CdCu2ZnO4 (Cmmm)

CdCu2ZnO4 was modelled from Cd3ZnO4 (Cmmm) by replacing 66.7% of the Cd by Mg in an ordered pattern, then replacing Mg by Cu.

The geometry is from r2SCAN (VASP, 520 eV cutoff) under symmetry constraints. Values from PBEsol (GPAW) and the machine-learned potential SevenNet-0 follow a separate relaxation.

Computing times, on virtual CPUs of a shared Intel Xeon server
Method | k-points | One run
r2SCAN (VASP) | 8×8×13 | not given
PBEsol (GPAW) | 8×8×13 | 2.4 min on 6 CPUs
HSE06 (VASP) | 4×4×7 | not given
SevenNet-0 | n/a | under 1 s on 1 CPU
One run is the wall time to compute the 8-atom cell from scratch, at fixed geometry with those k-points, plus any analysis of its bands, orbitals and charges, which differs between methods.

A machine-learned potential finds that this structure, once disturbed, distorts and gains at least 84 meV per atom. The density of states is a broadened average over interpolated bands, and can be 20% or more from the value at the Fermi level itself.

Method | Formation energy (eV/atom) | Volume per atom (Å³) | Density of states at E_F (states/eV per atom)
r2SCAN | −0.937 | 10.40 | 0.41
PBEsol | −0.769 | 10.27 | 0.43
SevenNet-0 | −0.757 | 10.74 | n/a

It has no band gap in r2SCAN, and the states at the Fermi level are mainly Cu d and O p. Local-orbital LDA in the program SIESTA disagrees on the formation energy, giving −1.178 eV/atom.

At 0 K, SevenNet-0 finds it unstable, with imaginary vibration at the zone centre (down to 289i cm⁻¹).

The crystal is orthorhombic (Cmmm). Its primitive cell in JSON:
{"lattice_angstrom": [[3.1037, -4.3544, 0.0], [3.1037, 4.3544, 0.0], [0.0, 0.0, 3.079]], "species": ["O", "O", "O", "O", "Zn", "Cd", "Cu", "Cu"], "fractional": [[0.2701, 0.2701, 0.5], [0.7299, 0.7299, 0.5], [0.7398, 0.2602, 0.0], [0.2602, 0.7398, 0.0], [0.5, 0.5, 0.0], [0.0, 0.0, 0.0], [0.0, 0.5, 0.5], [0.5, 0.0, 0.5]]}